Crystal record: TiTaZnC (R3m)

The starting structure is a calculated one from the Alexandria database (agm005196809).

Method
r2SCAN: meta-GGA DFT (our DFT code), gave the structure
HSE06: hybrid DFT (our DFT code), at the r2SCAN geometry
PBEsol: plane-wave DFT (our DFT code), relaxed for itself
HISS+SOC: hybrid DFT (our DFT code), at the r2SCAN geometry

Computing times, on virtual CPUs of a shared AMD EPYC server
Method | k-points | One run
r2SCAN (our DFT code) | 13×13×13 | 1.6 min on 1 CPU
r2SCAN (GPAW) | 13×13×13 | not given
PBEsol (our DFT code) | 13×13×13 | 51 s on 1 CPU
r2SCAN+SOC (our DFT code) | 13×13×13 | 2.4 min on 1 CPU
HSE06 (our DFT code) | 12×12×12 | 40 s on 8 CPUs
HISS+SOC (our DFT code) | 12×12×12 | 3.2 min on 16 CPUs
PBEsol+DMFT (w2dynamics) | 12×12×12 | not given
One run is the wall time to compute the 4-atom cell from scratch, at fixed geometry with those k-points, plus any analysis of its bands, orbitals and charges, which differs between methods. DMFT's k-points and times are for primitive cells, which can have fewer atoms, and one run covers its bands and all the iterations of its loop.

The formation energy's elemental references include diamond-cubic C. The Fermi velocity is from interpolated bands, which at times puts it 10 to 20% too low. HSE06 tends to make a metal's bands too wide and its moments too large, so a GGA is often nearer to measurement. HISS+SOC tends to make a metal's bands too wide and its moments too large, so a GGA is often nearer to measurement. HISS is a doubly range-separated hybrid on PBE, with exact exchange only at middle range. The density of states is a broadened average over interpolated bands, and can be 20% or more from the value at the Fermi level itself.

Properties
Property | Method and value
Formation energy (eV/atom) | r2SCAN gives −0.549, PBEsol gives −0.510
Volume per atom (Å³) | r2SCAN gives 14.00, PBEsol gives 13.74
Bulk modulus (GPa) | PBEsol gives 160
Density of states at E_F (states/eV per atom) | r2SCAN gives 0.58, HSE06 gives 0.45, PBEsol gives 0.65, HISS+SOC gives 0.40
Shear modulus (GPa) | PBEsol gives 88
Debye temperature from elasticity (K) | PBEsol gives 426
Highest phonon at Γ (cm⁻¹) | PBEsol gives 694
Mean Fermi velocity (10⁵ m/s) | r2SCAN gives 3.4, HSE06 gives 4.1, PBEsol gives 3.2, HISS+SOC gives 4.3

It has no band gap in r2SCAN, and the states at the Fermi level are mainly Ti d and Ta d. It has none in HSE06 or HISS+SOC either. The machine-learned potential SevenNet-0 disagrees on the shear modulus, giving 55 GPa. Dynamical mean-field theory (PBEsol+DMFT in w2dynamics; U = 3.7 eV and J = 0.57 eV on Ti d) describes the paramagnet at 600 K. Such results depend on U and J. The paramagnet is a Fermi liquid. It has a mass enhancement of 1.1 and no large unscreened d moment.

Stability
At 0 K, PBEsol finds no imaginary vibration at the zone centre.

Structure
The crystal is trigonal (R3m). Its primitive cell in fractional coordinates:
a, b, c = 3.079, 3.079, 7.051 Å; α, β, γ = 102.61°, 102.61°, 60°
C 0.3888 0.3888 0.1663
Ti 0.9998 0.9998 0.9994
Zn 0.2243 0.2243 0.673
Ta 0.7816 0.7816 0.3448